Relaxed structures: InGaBSb3

A uniaxial stress strained InGaBSb3 along [010]. Positive strain is tensile. Indices refer to the conventional cell of the ordered crystal (Cm). The atoms and the rest of the lattice relaxed, so that the only stress is the imposed one.

InGaBSb3 (Cm), -1% uniaxial strain along [010], relaxed in PBE (VASP):
{"group": "Cm", "cell": {"a": 22.927, "b": 4.155, "c": 6.892, "beta": 90.13}, "sites": [["B", "2a", 0.0582, 0.5, 0.0156], ["B", "2a", 0.1004, 0, 0.5146], ["Ga", "2a", 0.4032, 0.5, 0.9871], ["Ga", "2a", 0.4533, 0, 0.5019], ["In", "2a", 0.2138, 0, 0.0067], ["In", "2a", 0.2712, 0.5, 0.4888], ["Sb", "2a", 0.0612, 0.5, 0.6567], ["Sb", "2a", 0.0976, 0, 0.1586], ["Sb", "2a", 0.1968, 0, 0.6032], ["Sb", "2a", 0.2911, 0.5, 0.0923], ["Sb", "2a", 0.3907, 0.5, 0.6094], ["Sb", "2a", 0.4625, 0, 0.115]]}

InGaBSb3 (Cm), +1% uniaxial strain along [010], relaxed in PBE (VASP):
{"group": "Cm", "cell": {"a": 22.764, "b": 4.239, "c": 6.886, "beta": 90.12}, "sites": [["B", "2a", 0.0582, 0.5, 0.0152], ["B", "2a", 0.1006, 0, 0.5143], ["Ga", "2a", 0.4034, 0.5, 0.9881], ["Ga", "2a", 0.4528, 0, 0.5021], ["In", "2a", 0.2143, 0, 0.0071], ["In", "2a", 0.2708, 0.5, 0.4901], ["Sb", "2a", 0.0616, 0.5, 0.6564], ["Sb", "2a", 0.0973, 0, 0.1583], ["Sb", "2a", 0.1975, 0, 0.6026], ["Sb", "2a", 0.2904, 0.5, 0.0923], ["Sb", "2a", 0.3913, 0.5, 0.6092], ["Sb", "2a", 0.4618, 0, 0.1142]]}

InGaBSb3 (Cm), +2% uniaxial strain along [010], relaxed in PBE (VASP):
{"group": "Cm", "cell": {"a": 22.688, "b": 4.281, "c": 6.882, "beta": 90.12}, "sites": [["B", "2a", 0.0581, 0.5, 0.0149], ["B", "2a", 0.1007, 0, 0.5141], ["Ga", "2a", 0.4035, 0.5, 0.9886], ["Ga", "2a", 0.4526, 0, 0.5024], ["In", "2a", 0.2146, 0, 0.0074], ["In", "2a", 0.2706, 0.5, 0.4907], ["Sb", "2a", 0.0619, 0.5, 0.6563], ["Sb", "2a", 0.0971, 0, 0.1582], ["Sb", "2a", 0.1979, 0, 0.6024], ["Sb", "2a", 0.29, 0.5, 0.0922], ["Sb", "2a", 0.3916, 0.5, 0.609], ["Sb", "2a", 0.4614, 0, 0.1139]]}

InGaBSb3 (Cm), +2% uniaxial strain along [010], other dimensions held, relaxed in PBE (VASP):
{"group": "Cm", "cell": {"a": 22.841, "b": 4.281, "c": 6.89, "beta": 90.12}, "sites": [["B", "2a", 0.0579, 0.5, 0.0151], ["B", "2a", 0.1009, 0, 0.5141], ["Ga", "2a", 0.4034, 0.5, 0.9888], ["Ga", "2a", 0.4528, 0, 0.5028], ["In", "2a", 0.2145, 0, 0.0076], ["In", "2a", 0.2707, 0.5, 0.4906], ["Sb", "2a", 0.0618, 0.5, 0.6561], ["Sb", "2a", 0.0971, 0, 0.158], ["Sb", "2a", 0.1978, 0, 0.6022], ["Sb", "2a", 0.29, 0.5, 0.0918], ["Sb", "2a", 0.3916, 0.5, 0.6089], ["Sb", "2a", 0.4616, 0, 0.1139]]}
